Relaxed structures: Bi2Sn2O7

In Bi2Sn2O7, every Bi atom was replaced by As or Sb. Each began in the structure of Bi2Sn2O7, and the atoms and the lattice relaxed within its symmetry.

Bi2Sn2O7 (Fd-3m), unstable to distortion according to a learned potential, relaxed in r2SCAN+D3(BJ)-ATM:
{"group": "Fd-3m", "origin": 2, "cell": {"a": 10.604}, "sites": [["Bi", "16d", 0, 0, 0.5], ["O", "8b", 0.125, 0.125, 0.625], ["O", "48f", 0.081, 0.375, 0.375], ["Sn", "16c", 0, 0, 0]]}

As2Sn2O7 (Fd-3m), unstable to distortion according to a learned potential, relaxed in PBEsol:
{"group": "Fd-3m", "origin": 2, "cell": {"a": 10.229}, "sites": [["As", "16d", 0, 0, 0.5], ["O", "8b", 0.125, 0.125, 0.625], ["O", "48f", 0.0926, 0.375, 0.375], ["Sn", "16c", 0, 0, 0]]}

As2Sn2O7 (Fd-3m), unstable to distortion according to a learned potential, relaxed in r2SCAN+D3(BJ)-ATM:
{"group": "Fd-3m", "origin": 2, "cell": {"a": 10.224}, "sites": [["As", "16d", 0, 0, 0.5], ["O", "8b", 0.125, 0.125, 0.625], ["O", "48f", 0.0906, 0.375, 0.375], ["Sn", "16c", 0, 0, 0]]}

Sb2Sn2O7 (Fd-3m), unstable to distortion according to a learned potential, relaxed in r2SCAN:
{"group": "Fd-3m", "origin": 2, "cell": {"a": 10.522}, "sites": [["O", "8b", 0.125, 0.125, 0.625], ["O", "48f", 0.083, 0.375, 0.375], ["Sb", "16d", 0, 0, 0.5], ["Sn", "16c", 0, 0, 0]]}

Sb2Sn2O7 (Fd-3m), unstable to distortion according to a learned potential, relaxed in r2SCAN+D3(BJ)-ATM:
{"group": "Fd-3m", "origin": 2, "cell": {"a": 10.5}, "sites": [["O", "8b", 0.125, 0.125, 0.625], ["O", "48f", 0.0831, 0.375, 0.375], ["Sb", "16d", 0, 0, 0.5], ["Sn", "16c", 0, 0, 0]]}
